Relaxed structures: Zn3InAlO6

A uniaxial stress strained Zn3InAlO6 along [0001]. Positive strain is tensile. Indices refer to the conventional cell of the ordered crystal (R3m). The atoms and the rest of the lattice relaxed, so that the only stress is the imposed one.

Zn3InAlO6 (R3m), -1% uniaxial strain along [0001], relaxed in PBEsol:
{"group": "R3m", "cell": {"a": 3.26, "c": 40.874}, "sites": [["Al", "3a", 0, 0, 0.8631], ["In", "3a", 0, 0, 0.9984], ["O", "3a", 0, 0, 0.0875], ["O", "3a", 0, 0, 0.1963], ["O", "3a", 0, 0, 0.305], ["O", "3a", 0, 0, 0.6916], ["O", "3a", 0, 0, 0.8172], ["O", "3a", 0, 0, 0.9088], ["Zn", "3a", 0, 0, 0.1354], ["Zn", "3a", 0, 0, 0.2575], ["Zn", "3a", 0, 0, 0.7393]]}

Zn3InAlO6 (R3m), -1% uniaxial strain along [0001], relaxed in r2SCAN:
{"group": "R3m", "cell": {"a": 3.26, "c": 40.85}, "sites": [["Al", "3a", 0, 0, 0.1369], ["In", "3a", 0, 0, 0.0016], ["O", "3a", 0, 0, 0.0913], ["O", "3a", 0, 0, 0.1827], ["O", "3a", 0, 0, 0.3084], ["O", "3a", 0, 0, 0.695], ["O", "3a", 0, 0, 0.8037], ["O", "3a", 0, 0, 0.9125], ["Zn", "3a", 0, 0, 0.2607], ["Zn", "3a", 0, 0, 0.7426], ["Zn", "3a", 0, 0, 0.8645]]}

Zn3InAlO6 (R3m), +1% uniaxial strain along [0001], relaxed in PBEsol:
{"group": "R3m", "cell": {"a": 3.24, "c": 41.699}, "sites": [["Al", "3a", 0, 0, 0.8631], ["In", "3a", 0, 0, 0.9983], ["O", "3a", 0, 0, 0.0878], ["O", "3a", 0, 0, 0.1964], ["O", "3a", 0, 0, 0.3048], ["O", "3a", 0, 0, 0.6917], ["O", "3a", 0, 0, 0.8176], ["O", "3a", 0, 0, 0.9086], ["Zn", "3a", 0, 0, 0.1351], ["Zn", "3a", 0, 0, 0.2577], ["Zn", "3a", 0, 0, 0.7389]]}

Zn3InAlO6 (R3m), +1% uniaxial strain along [0001], relaxed in r2SCAN:
{"group": "R3m", "cell": {"a": 3.239, "c": 41.675}, "sites": [["Al", "3a", 0, 0, 0.8631], ["In", "3a", 0, 0, 0.9983], ["O", "3a", 0, 0, 0.0878], ["O", "3a", 0, 0, 0.1964], ["O", "3a", 0, 0, 0.3048], ["O", "3a", 0, 0, 0.6916], ["O", "3a", 0, 0, 0.8177], ["O", "3a", 0, 0, 0.9085], ["Zn", "3a", 0, 0, 0.1352], ["Zn", "3a", 0, 0, 0.2576], ["Zn", "3a", 0, 0, 0.7389]]}

Zn3InAlO6 (R3m), +2% uniaxial strain along [0001], relaxed in PBEsol:
{"group": "R3m", "cell": {"a": 3.23, "c": 42.112}, "sites": [["Al", "3a", 0, 0, 0.8631], ["In", "3a", 0, 0, 0.9983], ["O", "3a", 0, 0, 0.0879], ["O", "3a", 0, 0, 0.1964], ["O", "3a", 0, 0, 0.3047], ["O", "3a", 0, 0, 0.6918], ["O", "3a", 0, 0, 0.8178], ["O", "3a", 0, 0, 0.9085], ["Zn", "3a", 0, 0, 0.135], ["Zn", "3a", 0, 0, 0.2579], ["Zn", "3a", 0, 0, 0.7387]]}

Zn3InAlO6 (R3m), +2% uniaxial strain along [0001], relaxed in r2SCAN:
{"group": "R3m", "cell": {"a": 3.229, "c": 42.088}, "sites": [["Al", "3a", 0, 0, 0.8632], ["In", "3a", 0, 0, 0.9982], ["O", "3a", 0, 0, 0.0879], ["O", "3a", 0, 0, 0.1965], ["O", "3a", 0, 0, 0.3047], ["O", "3a", 0, 0, 0.6917], ["O", "3a", 0, 0, 0.8179], ["O", "3a", 0, 0, 0.9084], ["Zn", "3a", 0, 0, 0.1351], ["Zn", "3a", 0, 0, 0.2578], ["Zn", "3a", 0, 0, 0.7387]]}

Zn3InAlO6 (R3m), +2% uniaxial strain along [0001], other dimensions held, relaxed in PBEsol:
{"group": "R3m", "cell": {"a": 3.25, "c": 42.112}, "sites": [["Al", "3a", 0, 0, 0.8632], ["In", "3a", 0, 0, 0.9982], ["O", "3a", 0, 0, 0.0878], ["O", "3a", 0, 0, 0.1964], ["O", "3a", 0, 0, 0.3048], ["O", "3a", 0, 0, 0.6916], ["O", "3a", 0, 0, 0.8177], ["O", "3a", 0, 0, 0.9085], ["Zn", "3a", 0, 0, 0.1351], ["Zn", "3a", 0, 0, 0.2578], ["Zn", "3a", 0, 0, 0.7387]]}

Zn3InAlO6 (R3m), +2% uniaxial strain along [0001], other dimensions held, relaxed in r2SCAN:
{"group": "R3m", "cell": {"a": 3.25, "c": 42.088}, "sites": [["Al", "3a", 0, 0, 0.8632], ["In", "3a", 0, 0, 0.9982], ["O", "3a", 0, 0, 0.0879], ["O", "3a", 0, 0, 0.1964], ["O", "3a", 0, 0, 0.3048], ["O", "3a", 0, 0, 0.6916], ["O", "3a", 0, 0, 0.8179], ["O", "3a", 0, 0, 0.9084], ["Zn", "3a", 0, 0, 0.1353], ["Zn", "3a", 0, 0, 0.2577], ["Zn", "3a", 0, 0, 0.7387]]}
